Relaxed structures: Pb2HfTiO6

One point defect at a time was put into Pb2HfTiO6: O vacancy (next to 1 Hf and 1 Ti); O vacancy (next to 1 Hf); Pb vacancy. The perfect cell has 30 atoms. Its lattice was held, and the atoms relaxed.

Pb2HfTiO6 (Cm), relaxed in PBE (VASP):
{"group": "Cm", "cell": {"a": 8.041, "b": 8.041, "c": 4.297, "beta": 90.0}, "sites": [["Hf", "2a", 0, 0, 0.9038], ["O", "2a", 0, 0, 0.44], ["O", "2a", 0.2432, 0.5, 0.9734], ["O", "2a", 0.2568, 0, 0.9734], ["O", "2a", 0.4999, 0, 0.4764], ["O", "4b", 0.5, 0.2432, 0.9735], ["Pb", "4b", 0.25, 0.25, 0.34], ["Ti", "2a", 0, 0.5, 0.886]]}

A neutral O vacancy (next to 1 Hf and 1 Ti) in Pb2HfTiO6 (Cm), 30-atom cell, relaxed in PBE (VASP):
29
Lattice="5.6856 0 4.2972 0 5.6856 4.2972 -5.6856 -5.6856 4.2972" pbc="T T T"
O -0.095 -0.095 1.859
Ti -2.86 -2.86 3.827
Hf -0.014 -0.014 3.828
O -4.213 -4.213 4.139
O -1.458 -1.458 4.222
O 1.459 -1.454 4.186
O 1.427 1.427 4.19
O -1.454 1.459 4.186
Pb 2.851 -0.101 5.763
Pb -0.101 2.851 5.763
Pb -0.084 -2.731 5.874
Pb -2.731 -0.084 5.874
O -0.073 -0.073 6.254
O 2.834 2.834 6.312
O -2.706 -2.706 6.374
Ti -2.941 -2.941 8.111
Ti 2.844 2.844 8.085
Hf 0.111 0.111 8.244
O -1.456 -4.196 8.447
O -4.196 -1.456 8.447
O 4.231 4.231 8.43
O 1.449 -1.453 8.459
O -1.453 1.449 8.459
O 1.493 1.493 8.452
Pb -0.192 -2.696 9.985
Pb -2.696 -0.192 9.985
O 0.01 0.01 10.486
O 2.91 2.91 10.653
Hf 0.033 0.033 12.503

A neutral O vacancy (next to 1 Hf) in Pb2HfTiO6 (Cm), 30-atom cell, relaxed in PBE (VASP):
29
Lattice="5.6856 0 4.2972 0 5.6856 4.2972 -5.6856 -5.6856 4.2972" pbc="T T T"
Ti -2.843 -2.843 3.807
O 1.463 1.463 3.948
O 1.343 -1.549 4.028
O -1.549 1.343 4.028
O -4.261 -4.261 4.208
O -1.485 -1.485 4.156
Hf 0.081 0.081 4.189
Pb -0.004 -2.868 5.735
Pb -2.868 -0.004 5.735
Pb 3.27 0.019 6.067
Pb 0.019 3.27 6.067
O -0.085 -0.085 6.183
O -2.795 -2.795 6.341
O 2.804 2.804 6.303
Ti -2.861 -2.861 8.102
Ti 2.844 2.844 8.072
Hf -0.018 -0.018 8.192
O 4.211 4.211 8.367
O -1.432 -4.243 8.486
O -1.468 -1.468 8.523
O 1.431 -1.492 8.481
O -4.243 -1.432 8.486
O -1.492 1.431 8.481
O 1.433 1.433 8.496
Pb 0.004 -2.883 10.055
Pb -2.883 0.004 10.055
O 0.004 0.004 10.417
O 2.872 2.872 10.628
Hf -0.021 -0.021 12.353

A neutral Pb vacancy in Pb2HfTiO6 (Cm), 30-atom cell, relaxed in PBE (VASP):
29
Lattice="5.6856 0 4.2972 0 5.6856 4.2972 -5.6856 -5.6856 4.2972" pbc="T T T"
O -0.023 -0.359 1.855
Hf -0.024 -0.047 3.791
Ti -2.798 -2.803 3.947
O -4.069 -4.375 3.967
O -1.459 1.457 4.04
O 1.421 1.424 4.095
O 1.341 4.081 4.169
O -1.388 -1.432 4.42
O 1.449 -1.418 4.415
Pb -0.049 2.775 5.445
Pb 2.776 0.124 5.783
Pb -0.061 -2.884 5.897
Pb -2.664 0.199 6.019
O -2.893 -2.858 6.205
O -0.003 0.574 6.33
O 2.297 2.818 6.417
O -2.237 2.779 6.468
Ti -2.831 -2.851 7.949
O 1.558 -1.442 8.109
Ti 2.714 2.862 8.137
O -1.589 -1.337 8.233
O -1.547 -4.281 8.328
Hf 0.066 -0.055 8.37
O 4.202 4.158 8.418
O -1.377 1.474 8.719
O 1.508 1.491 8.76
Pb -2.827 -0.015 10.007
O 0.001 -0.088 10.478
Hf -0.024 0.03 12.453
